Relaxed structures: NiAgCu2

A uniaxial stress strained NiAgCu2 along [0001]. Positive strain is tensile. The atoms and the rest of the lattice relaxed, so that the only stress is the imposed one.

NiAgCu2 (R3m), -2% uniaxial strain along [0001], relaxed in PBE (VASP):
{"group": "R3m", "cell": {"a": 2.691, "c": 25.137}, "sites": [["Ag", "3a", 0, 0, 0.4991], ["Cu", "3a", 0, 0, 0.001], ["Cu", "3a", 0, 0, 0.2553], ["Ni", "3a", 0, 0, 0.7446]]}

NiAgCu2 (R3m), -1% uniaxial strain along [0001], relaxed in PBE (VASP):
{"group": "R3m", "cell": {"a": 2.683, "c": 25.394}, "sites": [["Ag", "3a", 0, 0, 0.499], ["Cu", "3a", 0, 0, 0.001], ["Cu", "3a", 0, 0, 0.2553], ["Ni", "3a", 0, 0, 0.7446]]}

NiAgCu2 (R3m), +1% uniaxial strain along [0001], relaxed in PBE (VASP):
{"group": "R3m", "cell": {"a": 2.668, "c": 25.907}, "sites": [["Ag", "3a", 0, 0, 0.4989], ["Cu", "3a", 0, 0, 0.0012], ["Cu", "3a", 0, 0, 0.2555], ["Ni", "3a", 0, 0, 0.7445]]}

NiAgCu2 (R3m), +2% uniaxial strain along [0001], relaxed in PBE (VASP):
{"group": "R3m", "cell": {"a": 2.661, "c": 26.163}, "sites": [["Ag", "3a", 0, 0, 0.5013], ["Cu", "3a", 0, 0, 0.7444], ["Cu", "3a", 0, 0, 0.9987], ["Ni", "3a", 0, 0, 0.2556]]}

NiAgCu2 (R3m), +2% uniaxial strain along [0001], other dimensions held, relaxed in PBE (VASP):
{"group": "R3m", "cell": {"a": 2.675, "c": 26.163}, "sites": [["Ag", "3a", 0, 0, 0.4987], ["Cu", "3a", 0, 0, 0.0013], ["Cu", "3a", 0, 0, 0.2556], ["Ni", "3a", 0, 0, 0.7444]]}
